Crystal record: NaAu3SnTe4 (P-43m)

NaAu3SnTe4 was modelled from NaAu3ZrTe4 (P-43m) by replacing Zr by Sn.

Our DFT code relaxed the cell in r2SCAN, with our DFT code's soft PAW datasets, plane waves to 500 eV, Gaussian smearing of 0.1 eV. That geometry also served for the hybrid HSE06 (VASP) and AM05+SOC (VASP). A copy was also relaxed with PBEsol (Quantum ESPRESSO).

Computing times, on virtual CPUs of a shared AMD EPYC server
Method | k-points | One run
r2SCAN (our DFT code) | 5×5×5 | 47 s on 1 CPU
r2SCAN (VASP) | 5×5×5 | not given
PBEsol (Quantum ESPRESSO) | 5×5×5 | not given
AM05+SOC (VASP) | 5×5×5 | not given
SCAN (GPAW) | 5×5×5 | not given
MS1 (VASP) | 5×5×5 | not given
HSE06 (VASP) | 6×6×6 | not given
One run is the wall time to compute the 9-atom cell from scratch, at fixed geometry with those k-points, plus any analysis of its bands, orbitals and charges, which differs between methods. HSE06 (VASP) takes its exact exchange from every second k-point along each axis.

A machine-learned potential finds that this structure, once disturbed, distorts and gains at least 154 meV per atom. HSE06 tends to make a metal's bands too wide and its moments too large, so a GGA is often nearer to measurement. The density of states is a broadened average over interpolated bands, and can be 20% or more from the value at the Fermi level itself.

The crystal is cubic (P-43m). Its primitive cell in extended XYZ format, in Å:
9
Lattice="6.6351 0 0 0 6.6351 0 0 0 6.6351" pbc="T T T"
Na 0 0 0
Sn 3.318 3.318 3.318
Te 1.698 1.698 1.698
Te 1.698 4.937 4.937
Te 4.937 4.937 1.698
Te 4.937 1.698 4.937
Au 0 3.318 3.318
Au 3.318 0 3.318
Au 3.318 3.318 0

At 0 K, the machine-learned potential SevenNet-l3i5 finds it unstable, with imaginary vibration at the zone centre (down to 44i cm⁻¹).

Method | Formation energy (eV/atom) | Volume per atom (Å³) | Density of states at E_F (states/eV per atom)
r2SCAN | −0.047 | 32.46 | 0.44
HSE06 | n/a | n/a | 0.25
PBEsol | 0.027 | 31.40 | 0.54
AM05+SOC | n/a | n/a | 0.55

It has no band gap in r2SCAN. It has none in HSE06 either. With 7×7×7 k-points in place of 5×5×5, r2SCAN gives a density of states at E_F of 0.50 states/eV per atom.